Relaxed structures: MgS

The crystal structure of MgS was changed from P42/mnm to rocksalt, P63mc, zinc blende or wurtzite. The composition was held, and the atoms and the lattice relaxed within each structure's symmetry.

MgS (P42/mnm), relaxed in LDA (GPAW):
{"group": "P4_2/mnm", "cell": {"a": 6.725, "c": 4.031}, "sites": [["Mg", "4f", 0.1736, 0.1736, 0], ["S", "4g", 0.189, 0.811, 0]]}

MgS (P63mc), started as wurtzite, relaxed in LDA (GPAW):
{"group": "P6_3mc", "cell": {"a": 3.984, "c": 6.36}, "sites": [["Mg", "2b", "1/3", "2/3", 0.9971], ["S", "2b", "1/3", "2/3", 0.3789]]}
